Relaxed structures: LiIrTe2

Shear strain was applied to LiIrTe2 between [11-20] and [1-100]. The strain is the decrease of the right angle between them, in hundredths of a radian. Only the atoms relaxed in the strained cells.

LiIrTe2 (P-3m1), relaxed in BLYP (VASP):
{"group": "P-3m1", "cell": {"a": 4.222, "c": 6.187}, "sites": [["Ir", "1b", 0, 0, 0.5], ["Li", "1a", 0, 0, 0], ["Te", "2d", "1/3", "2/3", 0.2871]]}

LiIrTe2 (P-3m1), relaxed in BEEF-vdW (VASP):
{"group": "P-3m1", "cell": {"a": 4.169, "c": 5.917}, "sites": [["Ir", "1b", 0, 0, 0.5], ["Li", "1a", 0, 0, 0], ["Te", "2d", "1/3", "2/3", 0.2817]]}

LiIrTe2 (P-3m1), relaxed in r2SCAN+SOC (our DFT code):
{"group": "P-3m1", "cell": {"a": 4.107, "c": 6.052}, "sites": [["Ir", "1b", 0, 0, 0.5], ["Li", "1a", 0, 0, 0], ["Te", "2d", "1/3", "2/3", 0.2864]]}

LiIrTe2 (P-3m1), relaxed in B1WC (VASP):
{"group": "P-3m1", "cell": {"a": 4.077, "c": 5.867}, "sites": [["Ir", "1b", 0, 0, 0.5], ["Li", "1a", 0, 0, 0], ["Te", "2d", "1/3", "2/3", 0.2842]]}

LiIrTe2 (P-3m1), relaxed in LDA (SIESTA):
{"group": "P-3m1", "cell": {"a": 4.128, "c": 5.65}, "sites": [["Ir", "1b", 0, 0, 0.5], ["Li", "1a", 0, 0, 0], ["Te", "2d", "1/3", "2/3", 0.2759]]}

LiIrTe2 (P-3m1), +2.25% shear strain between [11-20] and [1-100], relaxed in r2SCAN (our DFT code):
{"group": "P-1", "cell": {"a": 4.065, "b": 4.106, "c": 6.036, "alpha": 90.0, "beta": 90.0, "gamma": 119.03}, "sites": [["Ir", "1b", 0, 0, 0.5], ["Li", "1a", 0, 0, 0], ["Te", "2i", 0.3334, 0.6638, 0.7137]]}

LiIrTe2 (P-3m1), +2.25% shear strain between [11-20] and [1-100], relaxed in PBEsol (our DFT code):
{"group": "P-1", "cell": {"a": 4.074, "b": 4.114, "c": 5.747, "alpha": 90.0, "beta": 90.0, "gamma": 119.03}, "sites": [["Ir", "1b", 0, 0, 0.5], ["Li", "1a", 0, 0, 0], ["Te", "2i", 0.3334, 0.6638, 0.7181]]}

LiIrTe2 (P-3m1), +2.25% shear strain between [11-20] and [1-100], relaxed in BEEF-vdW (VASP):
{"group": "P-1", "cell": {"a": 4.128, "b": 4.169, "c": 5.917, "alpha": 90.0, "beta": 90.0, "gamma": 119.03}, "sites": [["Ir", "1b", 0, 0, 0.5], ["Li", "1a", 0, 0, 0], ["Te", "2i", 0.3334, 0.664, 0.7183]]}

LiIrTe2 (P-3m1), +2.25% shear strain between [11-20] and [1-100], relaxed in r2SCAN+SOC (our DFT code):
{"group": "P-1", "cell": {"a": 4.067, "b": 4.107, "c": 6.052, "alpha": 90.0, "beta": 90.0, "gamma": 119.03}, "sites": [["Ir", "1b", 0, 0, 0.5], ["Li", "1a", 0, 0, 0], ["Te", "2i", 0.3334, 0.6639, 0.7136]]}

LiIrTe2 (P-3m1), +2.25% shear strain between [11-20] and [1-100], relaxed in HSE06 (our DFT code):
{"group": "P-1", "cell": {"a": 4.043, "b": 4.082, "c": 6.015, "alpha": 90.0, "beta": 90.0, "gamma": 119.03}, "sites": [["Ir", "1b", 0, 0, 0.5], ["Li", "1a", 0, 0, 0], ["Te", "2i", 0.3334, 0.6636, 0.713]]}

LiIrTe2 (P-3m1), +2.25% shear strain between [11-20] and [1-100], relaxed in B1WC (VASP):
{"group": "P-1", "cell": {"a": 4.038, "b": 4.078, "c": 5.866, "alpha": 90.0, "beta": 90.0, "gamma": 119.03}, "sites": [["Ir", "1b", 0, 0, 0.5], ["Li", "1a", 0, 0, 0], ["Te", "2i", 0.3334, 0.6636, 0.7158]]}

LiIrTe2 (P-3m1), +2.25% shear strain between [11-20] and [1-100], relaxed in LDA (SIESTA):
{"group": "P-1", "cell": {"a": 4.088, "b": 4.128, "c": 5.65, "alpha": 90.0, "beta": 90.0, "gamma": 119.03}, "sites": [["Ir", "1b", 0, 0, 0.5], ["Li", "1a", 0, 0, 0], ["Te", "2i", 0.3334, 0.6637, 0.7242]]}

LiIrTe2 (P-3m1), +4.5% shear strain between [11-20] and [1-100], relaxed in r2SCAN (our DFT code):
{"group": "P-1", "cell": {"a": 4.026, "b": 4.106, "c": 6.036, "alpha": 90.0, "beta": 90.0, "gamma": 118.05}, "sites": [["Ir", "1b", 0, 0, 0.5], ["Li", "1a", 0, 0, 0], ["Te", "2i", 0.3337, 0.6611, 0.7138]]}

LiIrTe2 (P-3m1), +4.5% shear strain between [11-20] and [1-100], relaxed in PBEsol (our DFT code):
{"group": "P-1", "cell": {"a": 4.034, "b": 4.115, "c": 5.747, "alpha": 90.0, "beta": 90.0, "gamma": 118.05}, "sites": [["Ir", "1b", 0, 0, 0.5], ["Li", "1a", 0, 0, 0], ["Te", "2i", 0.3336, 0.6609, 0.7183]]}

LiIrTe2 (P-3m1), +4.5% shear strain between [11-20] and [1-100], relaxed in BEEF-vdW (VASP):
{"group": "P-1", "cell": {"a": 4.088, "b": 4.17, "c": 5.917, "alpha": 90.0, "beta": 90.0, "gamma": 118.05}, "sites": [["Ir", "1b", 0, 0, 0.5], ["Li", "1a", 0, 0, 0], ["Te", "2i", 0.3337, 0.6614, 0.7185]]}

LiIrTe2 (P-3m1), +4.5% shear strain between [11-20] and [1-100], relaxed in r2SCAN+SOC (our DFT code):
{"group": "P-1", "cell": {"a": 4.027, "b": 4.108, "c": 6.052, "alpha": 90.0, "beta": 90.0, "gamma": 118.05}, "sites": [["Ir", "1b", 0, 0, 0.5], ["Li", "1a", 0, 0, 0], ["Te", "2i", 0.3337, 0.6613, 0.7138]]}

LiIrTe2 (P-3m1), +4.5% shear strain between [11-20] and [1-100], relaxed in HSE06 (our DFT code):
{"group": "P-1", "cell": {"a": 4.003, "b": 4.083, "c": 6.015, "alpha": 90.0, "beta": 90.0, "gamma": 118.05}, "sites": [["Ir", "1b", 0, 0, 0.5], ["Li", "1a", 0, 0, 0], ["Te", "2i", 0.3336, 0.6606, 0.7131]]}

LiIrTe2 (P-3m1), +4.5% shear strain between [11-20] and [1-100], relaxed in B1WC (VASP):
{"group": "P-1", "cell": {"a": 3.998, "b": 4.079, "c": 5.866, "alpha": 90.0, "beta": 90.0, "gamma": 118.05}, "sites": [["Ir", "1b", 0, 0, 0.5], ["Li", "1a", 0, 0, 0], ["Te", "2i", 0.3336, 0.6605, 0.716]]}

LiIrTe2 (P-3m1), +4.5% shear strain between [11-20] and [1-100], relaxed in LDA (SIESTA):
{"group": "P-1", "cell": {"a": 4.048, "b": 4.129, "c": 5.65, "alpha": 90.0, "beta": 90.0, "gamma": 118.05}, "sites": [["Ir", "1b", 0, 0, 0.5], ["Li", "1a", 0, 0, 0], ["Te", "2i", 0.3337, 0.6608, 0.7245]]}

LiIrTe2 (P-3m1), +6.75% shear strain between [11-20] and [1-100], relaxed in r2SCAN (our DFT code):
{"group": "P-1", "cell": {"a": 3.986, "b": 4.108, "c": 6.036, "alpha": 90.0, "beta": 90.0, "gamma": 117.07}, "sites": [["Ir", "1b", 0, 0, 0.5], ["Li", "1a", 0, 0, 0], ["Te", "2i", 0.3341, 0.6584, 0.7141]]}

LiIrTe2 (P-3m1), +6.75% shear strain between [11-20] and [1-100], relaxed in PBEsol (our DFT code):
{"group": "P-1", "cell": {"a": 3.994, "b": 4.116, "c": 5.747, "alpha": 90.0, "beta": 90.0, "gamma": 117.07}, "sites": [["Ir", "1b", 0, 0, 0.5], ["Li", "1a", 0, 0, 0], ["Te", "2i", 0.3341, 0.658, 0.7188]]}

LiIrTe2 (P-3m1), +6.75% shear strain between [11-20] and [1-100], relaxed in BLYP (VASP):
{"group": "P-1", "cell": {"a": 4.099, "b": 4.224, "c": 6.187, "alpha": 90.0, "beta": 90.0, "gamma": 117.07}, "sites": [["Ir", "1b", 0, 0, 0.5], ["Li", "1a", 0, 0, 0], ["Te", "2i", 0.3342, 0.6604, 0.7134]]}

LiIrTe2 (P-3m1), +6.75% shear strain between [11-20] and [1-100], relaxed in BEEF-vdW (VASP):
{"group": "P-1", "cell": {"a": 4.048, "b": 4.171, "c": 5.917, "alpha": 90.0, "beta": 90.0, "gamma": 117.07}, "sites": [["Ir", "1b", 0, 0, 0.5], ["Li", "1a", 0, 0, 0], ["Te", "2i", 0.334, 0.6588, 0.7188]]}

LiIrTe2 (P-3m1), +6.75% shear strain between [11-20] and [1-100], relaxed in r2SCAN+SOC (our DFT code):
{"group": "P-1", "cell": {"a": 3.987, "b": 4.109, "c": 6.052, "alpha": 90.0, "beta": 90.0, "gamma": 117.07}, "sites": [["Ir", "1b", 0, 0, 0.5], ["Li", "1a", 0, 0, 0], ["Te", "2i", 0.3341, 0.6587, 0.714]]}

LiIrTe2 (P-3m1), +6.75% shear strain between [11-20] and [1-100], relaxed in HSE06 (our DFT code):
{"group": "P-1", "cell": {"a": 3.964, "b": 4.085, "c": 6.015, "alpha": 90.0, "beta": 90.0, "gamma": 117.07}, "sites": [["Ir", "1b", 0, 0, 0.5], ["Li", "1a", 0, 0, 0], ["Te", "2i", 0.334, 0.6576, 0.7134]]}

LiIrTe2 (P-3m1), +6.75% shear strain between [11-20] and [1-100], relaxed in B1WC (VASP):
{"group": "P-1", "cell": {"a": 3.959, "b": 4.08, "c": 5.866, "alpha": 90.0, "beta": 90.0, "gamma": 117.07}, "sites": [["Ir", "1b", 0, 0, 0.5], ["Li", "1a", 0, 0, 0], ["Te", "2i", 0.334, 0.6576, 0.7163]]}

LiIrTe2 (P-3m1), +6.75% shear strain between [11-20] and [1-100], relaxed in LDA (SIESTA):
{"group": "P-1", "cell": {"a": 4.008, "b": 4.13, "c": 5.65, "alpha": 90.0, "beta": 90.0, "gamma": 117.07}, "sites": [["Ir", "1b", 0, 0, 0.5], ["Li", "1a", 0, 0, 0], ["Te", "2i", 0.3341, 0.6578, 0.7249]]}
